Relaxed structures: MnCoTe2

Sheets with different numbers of (001) layers were taken from layered MnCoTe2, stacked as in the bulk. Each sheet stands free in vacuum, and its atoms and in-plane lattice relaxed.

A sheet of MnCoTe2 (P-4m2), 1 layer, spin-polarized, relaxed in rVV10:
4
Lattice="3.7018 0 0 0 3.7018 0 0 0 16.4465" pbc="T T F"
Te 1.851 0 6.392
Co 0 0 8.223
Mn 1.851 1.851 8.223
Te 0 1.851 10.054

A sheet of MnCoTe2 (P-4m2), 2 layers, spin-polarized, relaxed in rVV10 (doubtful):
8
Lattice="3.8769 0 0 0 3.8769 0 0 0 22.764" pbc="T T F"
Te 1.938 0 6.5
Co 0 0 8.222
Mn 1.938 1.938 8.219
Te 0 1.938 9.944
Te 1.938 0 12.82
Co 0 0 14.542
Mn 1.938 1.938 14.545
Te 0 1.938 16.264

A sheet of MnCoTe2 (P-4m2), 3 layers, spin-polarized, relaxed in rVV10:
12
Lattice="3.7673 0 0 0 3.7673 0 0 0 29.0814" pbc="T T F"
Te 1.884 0 6.349
Co 0 0 8.121
Mn 1.884 1.884 8.124
Te 0 1.884 9.901
Te 1.884 0 12.777
Co 0 0 14.541
Mn 1.884 1.884 14.541
Te 0 1.884 16.305
Te 1.884 0 19.18
Co 0 0 20.96
Mn 1.884 1.884 20.957
Te 0 1.884 22.732
